Relaxed structures: LiInHf2O6

A uniaxial stress strained LiInHf2O6 along [0001]. Positive strain is tensile. The atoms and the rest of the lattice relaxed, so that the only stress is the imposed one.

LiInHf2O6 (R3), -2% uniaxial strain along [0001], relaxed in PBEsol (VASP):
{"group": "R3", "cell": {"a": 5.396, "c": 14.149}, "sites": [["Hf", "3a", 0, 0, 0.1467], ["Hf", "3a", 0, 0, 0.853], ["In", "3a", 0, 0, 0.642], ["Li", "3a", 0, 0, 0.3664], ["O", "9b", 0.0218, 0.3067, 0.7527], ["O", "9b", 0.0353, 0.6768, 0.9113]]}

LiInHf2O6 (R3), -1% uniaxial strain along [0001], relaxed in PBEsol (VASP):
{"group": "R3", "cell": {"a": 5.386, "c": 14.294}, "sites": [["Hf", "3a", 0, 0, 0.1471], ["Hf", "3a", 0, 0, 0.8525], ["In", "3a", 0, 0, 0.6427], ["Li", "3a", 0, 0, 0.3672], ["O", "9b", 0.0225, 0.307, 0.7527], ["O", "9b", 0.034, 0.6761, 0.9108]]}

LiInHf2O6 (R3), +1% uniaxial strain along [0001], relaxed in PBEsol (VASP):
{"group": "R3", "cell": {"a": 5.366, "c": 14.583}, "sites": [["Hf", "3a", 0, 0, 0.1485], ["Hf", "3a", 0, 0, 0.8521], ["In", "3a", 0, 0, 0.3559], ["Li", "3a", 0, 0, 0.6299], ["O", "9b", 0.0078, 0.6976, 0.7573], ["O", "9b", 0.0494, 0.3589, 0.9139]]}

LiInHf2O6 (R3), +2% uniaxial strain along [0001], relaxed in PBEsol (VASP):
{"group": "R3", "cell": {"a": 5.357, "c": 14.727}, "sites": [["Hf", "3a", 0, 0, 0.1491], ["Hf", "3a", 0, 0, 0.8518], ["In", "3a", 0, 0, 0.3554], ["Li", "3a", 0, 0, 0.6275], ["O", "9b", 0.0067, 0.6958, 0.7581], ["O", "9b", 0.0498, 0.3585, 0.9139]]}

LiInHf2O6 (R3), +2% uniaxial strain along [0001], other dimensions held, relaxed in PBEsol (VASP):
{"group": "R3", "cell": {"a": 5.376, "c": 14.727}, "sites": [["Hf", "3a", 0, 0, 0.1484], ["Hf", "3a", 0, 0, 0.8508], ["In", "3a", 0, 0, 0.6444], ["Li", "3a", 0, 0, 0.3736], ["O", "9b", 0.0249, 0.3845, 0.4194], ["O", "9b", 0.0285, 0.6732, 0.9082]]}
